Computed properties of Y3ThP8 (Pm)

Y3ThP8 was built from ThP2 (Pnma) by replacing 75% of the Th by Y in an ordered pattern.

We optimised the atoms and lattice with plane-wave PBEsol, keeping the symmetry. For comparison we relaxed it with the machine-learned potential PET-OMat-S.

Computing times, on virtual CPUs of a shared Intel Xeon (Granite Rapids) server
Method | k-points | One run
PBEsol | 4×8×3 | 1.8 min on 1 CPU
PET-OMat-S | n/a | under 1 s on 1 CPU
One run is the wall time to compute the 12-atom cell from scratch, at fixed geometry with those k-points, plus any analysis of its bands, orbitals and charges, which differs between methods.

A machine-learned potential finds that this structure, once disturbed, distorts and gains at least 91 meV per atom. The formation energy's elemental references include orthorhombic P. The density of states is a broadened average over interpolated bands, and can be 20% or more from the value at the Fermi level itself.

Formation energy (eV/atom): PBEsol gives −1.037, PET-OMat-S gives −0.971
Volume per atom (Å³): PBEsol gives 18.95, PET-OMat-S gives 19.73
Density of states within 0.4 eV of E_F (states/eV per atom): PBEsol gives 0.47

It has no band gap in PBEsol.

At 0 K, PET-OMat-S finds it unstable, with imaginary vibration at the zone centre (down to 240i cm⁻¹).

The crystal is monoclinic, Pm (No. 6), with a = 6.535 Å, b = 3.629 Å, c = 9.591 Å, β = 90.6°. Its sites are P 1b (0.390, 1/2, 0.549), 1b (0.892, 1/2, 0.947), 1a (0.604, 0, 0.458), 1a (0.113, 0, 0.045), 1b (0.339, 1/2, 0.156), 1b (0.856, 1/2, 0.347), 1a (0.656, 0, 0.843), 1a (0.152, 0, 0.655); Y 1b (0.810, 1/2, 0.646), 1b (0.309, 1/2, 0.851), 1a (0.190, 0, 0.356); Th 1a (0.688, 0, 0.148).